Magnetic moments of Cs2AgV3F12 (R-3m)

The starting structure is that of Cs2LiV3F12 (R-3m), with Li replaced by Ag.

Method
VASP relaxed the atoms and the lattice in PBE+U, with PBE PAW potentials (F, V_pv, Ag, Cs_sv), a 520 eV cutoff, Gaussian smearing of 0.05 eV, U = 3.25 eV on V d and 4×4×4 k-points along the computed cell's own vectors. r2SCAN was run once at that geometry, with no U, from the same starting spins. The spins are collinear and spin–orbit coupling is left out, so no moment has an orbital part. An atom's moment is the part within a sphere round it, so the atoms' moments needn't add up to the cell's. In a test, such moments on V to Ni lay typically 0.2 to 0.4 μB from measured ordered moments. In a test, a search of spin orders like the one below ended with antiparallel spins for three in four known antiferromagnets, and with parallel ones for seven in eight ferromagnets.

Computing times, on virtual CPUs of a shared server
Method | k-points | Work | Runs | Total CPU time
PBE+U (VASP) | 4×4×4 | 1 cell of 18 atoms, relaxed | 3 | 2.5 h
r2SCAN (VASP) | 4×4×4 | 1 cell of 18 atoms, fixed geometry | 1 | 1.7 h
A total includes any relaxation, mostly from another method's geometry, and further runs for band edges, spin states, other properties or references, whose cells and meshes can differ.

The PBE+U formation energy is against the pure elements, each relaxed by the same method but with no U on V. It includes the fitted corrections of Wang et al. (2021) that the Materials Project uses: −0.462 eV for each F and −1.700 eV for each V. In a test on known compounds, such values lay typically 0.05 eV per atom from measured enthalpies, and over 0.18 in one case of ten. It doesn't show whether the crystal is stable against other compounds.

Structure
The crystal is trigonal (R-3m). Its 18-atom cell in extended XYZ format, in Å:
18
Lattice="3.8276 2.2099 6.2923 -3.8276 2.2099 6.2923 0 -4.4198 6.2923" pbc="T T T"
F 2.354 1.359 9.457
F -1.932 -1.115 13.804
F 0 -2.718 9.457
F 0 2.23 13.804
F 1.932 -1.115 13.804
F -2.354 1.359 9.457
F -2.354 -1.359 9.42
F 1.932 1.115 5.073
F 0 2.718 9.42
F 0 -2.23 5.073
F -1.932 1.115 5.073
F 2.354 -1.359 9.42
V 1.914 1.105 3.146
V 0 -2.21 3.146
V -1.914 1.105 3.146
Ag 0 0 0
Cs 0 0 7.171
Cs 0 0 11.706

Spin moments in μB, in the same order of atoms:
PBE+U: 0.01 0.00 0.01 0.00 0.00 0.01 0.01 0.00 0.01 0.00 0.00 0.01 1.90 1.90 1.90 −0.01 0.00 0.00
r2SCAN: 0.00 0.00 0.00 0.00 0.00 0.00 0.00 0.00 0.00 0.00 0.00 0.00 1.90 1.90 1.90 −0.02 0.00 0.00

Results
Net spin moment of the 18-atom cell: PBE+U gives 6.00 μB, r2SCAN gives 6.00 μB
Formation energy: PBE+U gives −3.029 eV/atom
Volume: PBE+U gives 17.74 Å³ per atom

In PBE+U the state given has parallel spins, and a gap at the computed k-points. Its spins started with sizes of 3 μB on V. The crystal was first relaxed from a start with parallel spins, and one other pattern of signs was then tried at that geometry. The first state is the one given. The other had antiparallel spins that don't cancel, with a net moment of 2.01 μB for this cell, and lay 12 meV per atom of V above it. An order that wasn't tried may lie lower. The relaxation kept the symmetry of the atoms and their starting spins. Any distortions of under 0.02 Å were then averaged out.